Relaxed structures: Ge2Mg2S3Te

In Ge2Mg2S3Te, a fraction x of the S atoms was replaced by Se. Every composition used one cell of 8 atoms with 3 of these sites, and the atoms and the lattice relaxed.

Ge2Mg2S3Te (Cm), relaxed in HSE06 (VASP):
{"group": "Cm", "cell": {"a": 13.354, "b": 3.846, "c": 6.778, "beta": 97.05}, "sites": [["Ge", "2a", 0.0143, 0, 0.0294], ["Ge", "2a", 0.2565, 0.5, 0.2701], ["Mg", "2a", 0.2915, 0, 0.7861], ["Mg", "2a", 0.4921, 0, 0.467], ["S", "2a", 0.0966, 0, 0.3529], ["S", "2a", 0.3598, 0, 0.1492], ["S", "2a", 0.3651, 0.5, 0.6007], ["Te", "2a", 0.1241, 0.5, 0.8446]]}

Ge2Mg2S3Te (Cm), relaxed in r2SCAN (VASP):
{"group": "Cm", "cell": {"a": 13.465, "b": 3.847, "c": 6.789, "beta": 97.02}, "sites": [["Ge", "2a", 0.0161, 0, 0.0288], ["Ge", "2a", 0.2573, 0.5, 0.2708], ["Mg", "2a", 0.2922, 0, 0.7869], ["Mg", "2a", 0.4912, 0, 0.466], ["S", "2a", 0.0948, 0, 0.3531], ["S", "2a", 0.3588, 0, 0.1497], ["S", "2a", 0.3651, 0.5, 0.6011], ["Te", "2a", 0.1245, 0.5, 0.8436]]}

Ge2Mg2S3Te (Cm), relaxed in WC (SIESTA):
{"group": "Cm", "cell": {"a": 12.965, "b": 3.889, "c": 6.78, "beta": 98.92}, "sites": [["Ge", "2a", 0.2475, 0, 0.7362], ["Ge", "2a", 0.4965, 0.5, 0.9677], ["Mg", "2a", 0.0064, 0.5, 0.528], ["Mg", "2a", 0.2219, 0.5, 0.2427], ["S", "2a", 0.1278, 0, 0.3899], ["S", "2a", 0.1344, 0.5, 0.8623], ["S", "2a", 0.3886, 0.5, 0.6294], ["Te", "2a", 0.3769, 0, 0.1437]]}

Ge2Mg2SeS2Te (Cm), relaxed in PBEsol (GPAW):
{"group": "Cm", "cell": {"a": 12.97, "b": 3.886, "c": 6.748, "beta": 99.48}, "sites": [["Ge", "2a", 0.0024, 0, 0.0238], ["Ge", "2a", 0.2542, 0.5, 0.2572], ["Mg", "2a", 0.2767, 0, 0.7565], ["Mg", "2a", 0.4859, 0, 0.4777], ["S", "2a", 0.3679, 0, 0.1333], ["S", "2a", 0.372, 0.5, 0.6125], ["Se", "2a", 0.1179, 0, 0.3796], ["Te", "2a", 0.123, 0.5, 0.8595]]}

Ge2Mg2SeS2Te (Cm), relaxed in r2SCAN (VASP):
{"group": "Cm", "cell": {"a": 13.421, "b": 3.893, "c": 6.84, "beta": 98.13}, "sites": [["Ge", "2a", 0.0151, 0, 0.0258], ["Ge", "2a", 0.2579, 0.5, 0.2622], ["Mg", "2a", 0.2879, 0, 0.7793], ["Mg", "2a", 0.4849, 0, 0.4727], ["S", "2a", 0.3616, 0, 0.1434], ["S", "2a", 0.3642, 0.5, 0.6006], ["Se", "2a", 0.1054, 0, 0.3683], ["Te", "2a", 0.123, 0.5, 0.8476]]}

Ge2Mg2SeS2Te (Cm), relaxed in WC (SIESTA):
{"group": "Cm", "cell": {"a": 13.07, "b": 3.935, "c": 6.815, "beta": 99.78}, "sites": [["Ge", "2a", 0.2541, 0.5, 0.2568], ["Ge", "2a", 0.4989, 0.5, 0.0183], ["Mg", "2a", 0.2738, 0, 0.7504], ["Mg", "2a", 0.4869, 0, 0.4783], ["S", "2a", 0.3688, 0, 0.1318], ["S", "2a", 0.3746, 0.5, 0.6191], ["Se", "2a", 0.1192, 0, 0.3827], ["Te", "2a", 0.1238, 0.5, 0.8626]]}

Ge2Mg2Se2STe (Cm), relaxed in PBEsol (GPAW):
{"group": "Cm", "cell": {"a": 13.041, "b": 3.944, "c": 6.806, "beta": 99.67}, "sites": [["Ge", "2a", 0.2539, 0.5, 0.252], ["Ge", "2a", 0.4979, 0.5, 0.021], ["Mg", "2a", 0.2681, 0, 0.7586], ["Mg", "2a", 0.4925, 0, 0.4691], ["S", "2a", 0.3685, 0, 0.1316], ["Se", "2a", 0.1222, 0, 0.3805], ["Se", "2a", 0.3761, 0.5, 0.6222], ["Te", "2a", 0.1208, 0.5, 0.865]]}

Ge2Mg2Se2STe (Cm), relaxed in r2SCAN (VASP):
{"group": "Cm", "cell": {"a": 13.523, "b": 3.946, "c": 6.943, "beta": 97.74}, "sites": [["Ge", "2a", 0.0141, 0, 0.0243], ["Ge", "2a", 0.2585, 0.5, 0.2585], ["Mg", "2a", 0.2838, 0, 0.7944], ["Mg", "2a", 0.4899, 0, 0.4669], ["S", "2a", 0.3622, 0, 0.1452], ["Se", "2a", 0.1053, 0, 0.3598], ["Se", "2a", 0.365, 0.5, 0.6047], ["Te", "2a", 0.1212, 0.5, 0.8462]]}

Ge2Mg2Se3Te (Cm), relaxed in PBEsol (GPAW):
{"group": "Cm", "cell": {"a": 13.194, "b": 3.982, "c": 6.867, "beta": 99.91}, "sites": [["Ge", "2a", 0.2499, 0.5, 0.2564], ["Ge", "2a", 0.4969, 0.5, 0.0105], ["Mg", "2a", 0.2624, 0, 0.737], ["Mg", "2a", 0.4962, 0, 0.4801], ["Se", "2a", 0.1223, 0, 0.385], ["Se", "2a", 0.3686, 0, 0.1293], ["Se", "2a", 0.3792, 0.5, 0.6293], ["Te", "2a", 0.1245, 0.5, 0.8724]]}

Ge2Mg2Se3Te (Cm), relaxed in r2SCAN (VASP):
{"group": "Cm", "cell": {"a": 13.597, "b": 3.997, "c": 6.979, "beta": 98.1}, "sites": [["Ge", "2a", 0.0145, 0, 0.0305], ["Ge", "2a", 0.2581, 0.5, 0.2613], ["Mg", "2a", 0.2734, 0, 0.7673], ["Mg", "2a", 0.4942, 0, 0.4794], ["Se", "2a", 0.1075, 0, 0.3688], ["Se", "2a", 0.3656, 0.5, 0.6051], ["Se", "2a", 0.3657, 0, 0.1352], ["Te", "2a", 0.121, 0.5, 0.8525]]}
